Relaxed structures: WMoO6

In WMoO6 at 4.5 GPa, every W atom was replaced by Cr, Te or Re. Each began in the structure of WMoO6, and the atoms and the lattice relaxed at 4.5 GPa within its symmetry.

WMoO6 (Imma), at 4.5 GPa, relaxed in r2SCAN (VASP):
{"group": "Imma", "cell": {"a": 7.447, "b": 7.448, "c": 7.881}, "sites": [["Mo", "4e", 0, 0.25, 0.0379], ["O", "4a", 0, 0, 0], ["O", "4b", 0, 0, 0.5], ["O", "4e", 0, 0.25, 0.2564], ["O", "4e", 0, 0.25, 0.7581], ["O", "8i", 0.2495, 0.25, 0.0017], ["W", "4e", 0, 0.25, 0.5372]]}

WMoO6 (Imma), at 4.5 GPa, relaxed in PBEsol (VASP):
{"group": "Imma", "cell": {"a": 7.455, "b": 7.456, "c": 7.808}, "sites": [["Mo", "4e", 0, 0.25, 0.0355], ["O", "4a", 0, 0, 0], ["O", "4b", 0, 0, 0.5], ["O", "4e", 0, 0.25, 0.2575], ["O", "4e", 0, 0.25, 0.7592], ["O", "8i", 0.2493, 0.25, 0.0016], ["W", "4e", 0, 0.25, 0.5348]]}

CrMoO6 (Imma), at 4.5 GPa, relaxed in r2SCAN (VASP):
{"group": "Imma", "cell": {"a": 7.127, "b": 7.155, "c": 8.164}, "sites": [["Cr", "4e", 0, 0.25, 0.5422], ["Mo", "4e", 0, 0.25, 0.0548], ["O", "4a", 0, 0, 0], ["O", "4b", 0, 0, 0.5], ["O", "4e", 0, 0.25, 0.2611], ["O", "4e", 0, 0.25, 0.7375], ["O", "8i", 0.2446, 0.25, 0.4974]]}

CrMoO6 (Imma), at 4.5 GPa, relaxed in PBEsol (VASP):
{"group": "Imma", "cell": {"a": 7.123, "b": 7.158, "c": 8.02}, "sites": [["Cr", "4e", 0, 0.25, 0.5414], ["Mo", "4e", 0, 0.25, 0.0528], ["O", "4a", 0, 0, 0], ["O", "4b", 0, 0, 0.5], ["O", "4e", 0, 0.25, 0.2636], ["O", "4e", 0, 0.25, 0.7393], ["O", "8i", 0.2442, 0.25, 0.4979]]}

TeMoO6 (P4/mmm), at 4.5 GPa, relaxed in r2SCAN (VASP):
{"group": "P4/mmm", "cell": {"a": 5.298, "c": 3.748}, "sites": [["Mo", "1b", 0, 0, 0.5], ["O", "1a", 0, 0, 0], ["O", "1c", 0.5, 0.5, 0], ["O", "4k", 0.2502, 0.2502, 0.5], ["Te", "1d", 0.5, 0.5, 0.5]]}

TeMoO6 (P4/mmm), at 4.5 GPa, relaxed in PBEsol (VASP):
{"group": "P4/mmm", "cell": {"a": 5.313, "c": 3.759}, "sites": [["Mo", "1b", 0, 0, 0.5], ["O", "1a", 0, 0, 0], ["O", "1c", 0.5, 0.5, 0], ["O", "4k", 0.2491, 0.2491, 0.5], ["Te", "1d", 0.5, 0.5, 0.5]]}
